Relaxed structures: PdZn5

One point defect at a time was put into PdZn5: Zn vacancy (next to 3 Pd and 9 Zn); Zn vacancy (next to 2 Pd and 10 Zn); Pd vacancy. The perfect cell has 36 atoms. Its lattice was held, and the atoms relaxed.

PdZn5 (P-62m), relaxed in r2SCAN+SOC:
{"group": "P-62m", "cell": {"a": 4.738, "c": 4.294}, "sites": [["Pd", "1a", 0, 0, 0], ["Zn", "2c", "1/3", "2/3", 0], ["Zn", "3g", 0, 0.3345, 0.5]]}

A neutral Zn vacancy (next to 3 Pd and 9 Zn) in PdZn5 (P-62m), 36-atom cell, relaxed in r2SCAN:
{"group": "P-6", "cell": {"a": 8.204, "c": 8.596}, "sites": [["Pd", "3j", 0.0003, 0.6603, 0], ["Pd", "3k", 0.3324, 0.3323, 0.5], ["Zn", "1b", 0, 0, 0.5], ["Zn", "1c", "1/3", "2/3", 0], ["Zn", "1d", "1/3", "2/3", 0.5], ["Zn", "1e", "2/3", "1/3", 0], ["Zn", "1f", "2/3", "1/3", 0.5], ["Zn", "3j", 0.3222, 0.0002, 0], ["Zn", "3k", 0.3325, 0.0017, 0.5], ["Zn", "6l", 0.2147, 0.1097, 0.2425], ["Zn", "6l", 0.2202, 0.4426, 0.2485], ["Zn", "6l", 0.5542, 0.1112, 0.2497]]}

A neutral Zn vacancy (next to 3 Pd and 9 Zn) in PdZn5 (P-62m), 36-atom cell, relaxed in PBEsol:
{"group": "P-6", "cell": {"a": 8.165, "c": 8.557}, "sites": [["Pd", "3j", 0.0006, 0.6599, 0], ["Pd", "3k", 0.3325, 0.3323, 0.5], ["Zn", "1b", 0, 0, 0.5], ["Zn", "1c", "1/3", "2/3", 0], ["Zn", "1d", "1/3", "2/3", 0.5], ["Zn", "1e", "2/3", "1/3", 0], ["Zn", "1f", "2/3", "1/3", 0.5], ["Zn", "3j", 0.3215, 0.0001, 0], ["Zn", "3k", 0.3323, 0.0017, 0.5], ["Zn", "6l", 0.2147, 0.1103, 0.2423], ["Zn", "6l", 0.2204, 0.4427, 0.2487], ["Zn", "6l", 0.554, 0.1111, 0.2498]]}

A neutral Zn vacancy (next to 3 Pd and 9 Zn) in PdZn5 (P-62m), 36-atom cell, relaxed in r2SCAN+SOC:
{"group": "P-6", "cell": {"a": 8.207, "c": 8.589}, "sites": [["Pd", "3j", 0.0003, 0.6604, 0], ["Pd", "3k", 0.3324, 0.3323, 0.5], ["Zn", "1b", 0, 0, 0.5], ["Zn", "1c", "1/3", "2/3", 0], ["Zn", "1d", "1/3", "2/3", 0.5], ["Zn", "1e", "2/3", "1/3", 0], ["Zn", "1f", "2/3", "1/3", 0.5], ["Zn", "3j", 0.3223, 0.0002, 0], ["Zn", "3k", 0.3325, 0.0017, 0.5], ["Zn", "6l", 0.2146, 0.1097, 0.2426], ["Zn", "6l", 0.2201, 0.4426, 0.2485], ["Zn", "6l", 0.5542, 0.1113, 0.2498]]}

A neutral Zn vacancy (next to 2 Pd and 10 Zn) in PdZn5 (P-62m), 36-atom cell, relaxed in r2SCAN:
{"group": "Amm2", "cell": {"a": 8.596, "b": 8.204, "c": 14.21}, "sites": [["Pd", "4c", 0.2485, 0, 0.3319], ["Pd", "4c", 0.2493, 0, 0.6674], ["Pd", "4c", 0.254, 0, 0.9996], ["Zn", "2a", 0, 0, 0.4435], ["Zn", "2a", 0, 0, 0.7802], ["Zn", "2b", 0.5, 0, 0.1128], ["Zn", "2b", 0.5, 0, 0.4443], ["Zn", "2b", 0.5, 0, 0.7789], ["Zn", "4d", 0, 0.1619, 0.9498], ["Zn", "4d", 0, 0.1656, 0.2748], ["Zn", "4d", 0, 0.1701, 0.6115], ["Zn", "4e", 0.5, 0.1675, 0.6121], ["Zn", "4e", 0.5, 0.1682, 0.2765], ["Zn", "4e", 0.5, 0.1697, 0.9439], ["Zn", "8f", 0.2432, 0.1621, 0.1644], ["Zn", "8f", 0.2477, 0.1676, 0.8336], ["Zn", "8f", 0.2481, 0.1671, 0.5005]]}

A neutral Zn vacancy (next to 2 Pd and 10 Zn) in PdZn5 (P-62m), 36-atom cell, relaxed in PBEsol:
{"group": "Amm2", "cell": {"a": 8.557, "b": 8.165, "c": 14.142}, "sites": [["Pd", "4c", 0.2459, 0, 0.0004], ["Pd", "4c", 0.2507, 0, 0.3327], ["Pd", "4c", 0.2513, 0, 0.6679], ["Zn", "2a", 0, 0, 0.2213], ["Zn", "2a", 0, 0, 0.5559], ["Zn", "2a", 0, 0, 0.8874], ["Zn", "2b", 0.5, 0, 0.2199], ["Zn", "2b", 0.5, 0, 0.5564], ["Zn", "4d", 0, 0.1675, 0.3879], ["Zn", "4d", 0, 0.1679, 0.7237], ["Zn", "4d", 0, 0.1695, 0.0563], ["Zn", "4e", 0.5, 0.1615, 0.0495], ["Zn", "4e", 0.5, 0.1653, 0.7249], ["Zn", "4e", 0.5, 0.1697, 0.3884], ["Zn", "8f", 0.2517, 0.167, 0.4995], ["Zn", "8f", 0.2523, 0.1676, 0.1664], ["Zn", "8f", 0.2572, 0.1618, 0.8358]]}

A neutral Zn vacancy (next to 2 Pd and 10 Zn) in PdZn5 (P-62m), 36-atom cell, relaxed in r2SCAN+SOC:
{"group": "Amm2", "cell": {"a": 8.589, "b": 8.207, "c": 14.215}, "sites": [["Pd", "4c", 0.2485, 0, 0.6681], ["Pd", "4c", 0.2492, 0, 0.3326], ["Pd", "4c", 0.254, 0, 0.0004], ["Zn", "2a", 0, 0, 0.2198], ["Zn", "2a", 0, 0, 0.5564], ["Zn", "2b", 0.5, 0, 0.2211], ["Zn", "2b", 0.5, 0, 0.5557], ["Zn", "2b", 0.5, 0, 0.8872], ["Zn", "4d", 0, 0.1619, 0.0502], ["Zn", "4d", 0, 0.1657, 0.7252], ["Zn", "4d", 0, 0.1701, 0.3885], ["Zn", "4e", 0.5, 0.1675, 0.3879], ["Zn", "4e", 0.5, 0.1682, 0.7235], ["Zn", "4e", 0.5, 0.1697, 0.0561], ["Zn", "8f", 0.2432, 0.162, 0.8357], ["Zn", "8f", 0.2478, 0.1676, 0.1664], ["Zn", "8f", 0.2481, 0.1671, 0.4995]]}

A neutral Pd vacancy in PdZn5 (P-62m), 36-atom cell, relaxed in r2SCAN:
{"group": "P-6m2", "cell": {"a": 8.204, "c": 8.596}, "sites": [["Pd", "1b", 0, 0, 0.5], ["Pd", "1c", "1/3", "2/3", 0], ["Pd", "1d", "1/3", "2/3", 0.5], ["Pd", "1e", "2/3", "1/3", 0], ["Pd", "1f", "2/3", "1/3", 0.5], ["Zn", "6l", 0.3317, 0.0021, 0], ["Zn", "6m", 0.3332, 0.0002, 0.5], ["Zn", "6n", 0.2179, 0.1089, 0.2456], ["Zn", "6n", 0.2206, 0.4413, 0.248], ["Zn", "6n", 0.5554, 0.1108, 0.2501]]}

A neutral Pd vacancy in PdZn5 (P-62m), 36-atom cell, relaxed in PBEsol:
{"group": "P-6m2", "cell": {"a": 8.165, "c": 8.557}, "sites": [["Pd", "1b", 0, 0, 0.5], ["Pd", "1c", "1/3", "2/3", 0], ["Pd", "1d", "1/3", "2/3", 0.5], ["Pd", "1e", "2/3", "1/3", 0], ["Pd", "1f", "2/3", "1/3", 0.5], ["Zn", "6l", 0.3317, 0.0019, 0], ["Zn", "6m", 0.3331, 0.0003, 0.5], ["Zn", "6n", 0.2174, 0.1087, 0.2454], ["Zn", "6n", 0.2209, 0.4417, 0.2481], ["Zn", "6n", 0.5555, 0.111, 0.2501]]}

A neutral Pd vacancy in PdZn5 (P-62m), 36-atom cell, relaxed in r2SCAN+SOC:
{"group": "P-6m2", "cell": {"a": 8.207, "c": 8.589}, "sites": [["Pd", "1b", 0, 0, 0.5], ["Pd", "1c", "1/3", "2/3", 0], ["Pd", "1d", "1/3", "2/3", 0.5], ["Pd", "1e", "2/3", "1/3", 0], ["Pd", "1f", "2/3", "1/3", 0.5], ["Zn", "6l", 0.3318, 0.0021, 0], ["Zn", "6m", 0.3332, 0.0002, 0.5], ["Zn", "6n", 0.2179, 0.1089, 0.2457], ["Zn", "6n", 0.2206, 0.4412, 0.2479], ["Zn", "6n", 0.5554, 0.1108, 0.2501]]}
